Relaxed structures: CuInSe2

Hydrostatic pressure was applied to CuInSe2. The atoms and the lattice relaxed at each pressure.

CuInSe2 (I-42d), at 1 GPa, relaxed in PBEsol (VASP):
{"group": "I-42d", "cell": {"a": 5.738, "c": 11.552}, "sites": [["Cu", "4a", 0, 0, 0], ["In", "4b", 0, 0, 0.5], ["Se", "8d", 0.2159, 0.25, 0.125]]}

CuInSe2 (I-42d), at 2 GPa, relaxed in PBEsol (VASP):
{"group": "I-42d", "cell": {"a": 5.709, "c": 11.499}, "sites": [["Cu", "4a", 0, 0, 0], ["In", "4b", 0, 0, 0.5], ["Se", "8d", 0.2155, 0.25, 0.125]]}

CuInSe2 (I-42d), at 3 GPa, relaxed in PBEsol (VASP):
{"group": "I-42d", "cell": {"a": 5.683, "c": 11.451}, "sites": [["Cu", "4a", 0, 0, 0], ["In", "4b", 0, 0, 0.5], ["Se", "8d", 0.2152, 0.25, 0.125]]}

CuInSe2 (I-42d), at 4 GPa, relaxed in PBEsol (VASP):
{"group": "I-42d", "cell": {"a": 5.659, "c": 11.406}, "sites": [["Cu", "4a", 0, 0, 0], ["In", "4b", 0, 0, 0.5], ["Se", "8d", 0.2149, 0.25, 0.125]]}
